Relaxed structures: Al5N4P

In Al5N4P, a fraction x of the Al atoms was replaced by Ga. Every composition used one cell of 10 atoms with 5 of these sites, and the atoms and the lattice relaxed.

Al5N4P (Imm2), relaxed in AM05 (VASP):
{"group": "Imm2", "cell": {"a": 3.191, "b": 16.565, "c": 4.509}, "sites": [["Al", "2a", 0, 0, 0.8914], ["Al", "4d", 0, 0.2009, 0.0174], ["Al", "4d", 0, 0.3813, 0.0234], ["N", "4d", 0, 0.1112, 0.7521], ["N", "4d", 0, 0.2934, 0.7572], ["P", "2b", 0, 0.5, 0.7585]]}

Al5N4P (Imm2), relaxed in rMS-RPBEl (VASP):
{"group": "Imm2", "cell": {"a": 3.247, "b": 16.588, "c": 4.525}, "sites": [["Al", "2a", 0, 0, 0.0966], ["Al", "4d", 0, 0.2007, 0.983], ["Al", "4d", 0, 0.3821, 0.9772], ["N", "4d", 0, 0.1106, 0.2499], ["N", "4d", 0, 0.2935, 0.2438], ["P", "2b", 0, 0.5, 0.2454]]}

Al5N4P (Imm2), relaxed in r2SCAN+SOC (our DFT code):
{"group": "Imm2", "cell": {"a": 3.228, "b": 16.462, "c": 4.501}, "sites": [["Al", "2a", 0, 0, 0.906], ["Al", "4d", 0, 0.2006, 0.0165], ["Al", "4d", 0, 0.3821, 0.0225], ["N", "4d", 0, 0.1105, 0.7496], ["N", "4d", 0, 0.2936, 0.7561], ["P", "2b", 0, 0.5, 0.7544]]}

Al3Ga2N4P (Imm2), relaxed in PBEsol (our DFT code):
{"group": "Imm2", "cell": {"a": 3.26, "b": 16.521, "c": 4.554}, "sites": [["Al", "2a", 0, 0, 0.9102], ["Al", "4d", 0, 0.2013, 0.0146], ["Ga", "4d", 0, 0.3832, 0.0184], ["N", "4d", 0, 0.1092, 0.7627], ["N", "4d", 0, 0.2914, 0.7474], ["P", "2b", 0, 0.5, 0.7537]]}

Al3Ga2N4P (Imm2), relaxed in HSE06 (our DFT code):
{"group": "Imm2", "cell": {"a": 3.263, "b": 16.485, "c": 4.554}, "sites": [["Al", "2a", 0, 0, 0.0869], ["Al", "4d", 0, 0.2012, 0.9863], ["Ga", "4d", 0, 0.3832, 0.9812], ["N", "4d", 0, 0.109, 0.2373], ["N", "4d", 0, 0.2914, 0.2528], ["P", "2b", 0, 0.5, 0.2478]]}

Al2Ga3N4P (Imm2), relaxed in PBEsol (our DFT code):
{"group": "Imm2", "cell": {"a": 3.279, "b": 16.651, "c": 4.585}, "sites": [["Al", "4d", 0, 0.3835, 0.0222], ["Ga", "2a", 0, 0, 0.9185], ["Ga", "4d", 0, 0.1997, 0.0183], ["N", "4d", 0, 0.1101, 0.737], ["N", "4d", 0, 0.2957, 0.7621], ["P", "2b", 0, 0.5, 0.7522]]}

Al2Ga3N4P (Imm2), relaxed in AM05 (VASP):
{"group": "Imm2", "cell": {"a": 3.278, "b": 16.646, "c": 4.583}, "sites": [["Al", "4d", 0, 0.3835, 0.0222], ["Ga", "2a", 0, 0, 0.9187], ["Ga", "4d", 0, 0.1997, 0.0182], ["N", "4d", 0, 0.1101, 0.7374], ["N", "4d", 0, 0.2957, 0.7619], ["P", "2b", 0, 0.5, 0.7518]]}

Al2Ga3N4P (Imm2), relaxed in rMS-RPBEl (VASP):
{"group": "Imm2", "cell": {"a": 3.302, "b": 16.75, "c": 4.615}, "sites": [["Al", "4d", 0, 0.3837, 0.9777], ["Ga", "2a", 0, 0, 0.0791], ["Ga", "4d", 0, 0.1999, 0.9823], ["N", "4d", 0, 0.1102, 0.2637], ["N", "4d", 0, 0.296, 0.2374], ["P", "2b", 0, 0.5, 0.249]]}

Al2Ga3N4P (Imm2), relaxed in r2SCAN+SOC (our DFT code):
{"group": "Imm2", "cell": {"a": 3.28, "b": 16.646, "c": 4.588}, "sites": [["Al", "4d", 0, 0.3836, 0.978], ["Ga", "2a", 0, 0, 0.0791], ["Ga", "4d", 0, 0.1997, 0.9822], ["N", "4d", 0, 0.1101, 0.2637], ["N", "4d", 0, 0.296, 0.2374], ["P", "2b", 0, 0.5, 0.2482]]}

Al2Ga3N4P (Imm2), relaxed in HSE06 (our DFT code):
{"group": "Imm2", "cell": {"a": 3.276, "b": 16.642, "c": 4.586}, "sites": [["Al", "4d", 0, 0.3834, 0.9781], ["Ga", "2a", 0, 0, 0.0814], ["Ga", "4d", 0, 0.1996, 0.9817], ["N", "4d", 0, 0.1101, 0.2634], ["N", "4d", 0, 0.2959, 0.2373], ["P", "2b", 0, 0.5, 0.2476]]}

AlGa4N4P (Cm), relaxed in r2SCAN (our DFT code):
{"group": "Cm", "cell": {"a": 17.254, "b": 3.291, "c": 4.612, "beta": 105.44}, "sites": [["Al", "2a", 0.2007, 0, 0.187], ["Ga", "2a", 0.0009, 0, 0.0745], ["Ga", "2a", 0.1162, 0.5, 0.599], ["Ga", "2a", 0.2985, 0.5, 0.7839], ["Ga", "2a", 0.3841, 0, 0.3669], ["N", "2a", 0.1111, 0, 0.3554], ["N", "2a", 0.2058, 0.5, 0.9649], ["N", "2a", 0.2913, 0, 0.5329], ["N", "2a", 0.3913, 0.5, 0.1396], ["P", "2a", 0.5, 0, 0.7459]]}

AlGa4N4P (Cm), relaxed in PBEsol (our DFT code):
{"group": "Cm", "cell": {"a": 17.254, "b": 3.287, "c": 4.612, "beta": 105.45}, "sites": [["Al", "2a", 0.2006, 0, 0.1861], ["Ga", "2a", 0.0009, 0, 0.0764], ["Ga", "2a", 0.1164, 0.5, 0.5991], ["Ga", "2a", 0.2986, 0.5, 0.7835], ["Ga", "2a", 0.384, 0, 0.3668], ["N", "2a", 0.1109, 0, 0.3553], ["N", "2a", 0.206, 0.5, 0.9646], ["N", "2a", 0.2913, 0, 0.5333], ["N", "2a", 0.3912, 0.5, 0.1396], ["P", "2a", 0, 0.5, 0.7454]]}

AlGa4N4P (Cm), relaxed in HSE06 (our DFT code):
{"group": "Cm", "cell": {"a": 17.26, "b": 3.289, "c": 4.612, "beta": 105.44}, "sites": [["Al", "2a", 0.2006, 0, 0.1872], ["Ga", "2a", 0.0009, 0, 0.0762], ["Ga", "2a", 0.1165, 0.5, 0.599], ["Ga", "2a", 0.2986, 0.5, 0.7837], ["Ga", "2a", 0.3838, 0, 0.3659], ["N", "2a", 0.1111, 0, 0.3557], ["N", "2a", 0.2059, 0.5, 0.9647], ["N", "2a", 0.2913, 0, 0.5329], ["N", "2a", 0.3912, 0.5, 0.1393], ["P", "2a", 0.5, 0, 0.7454]]}
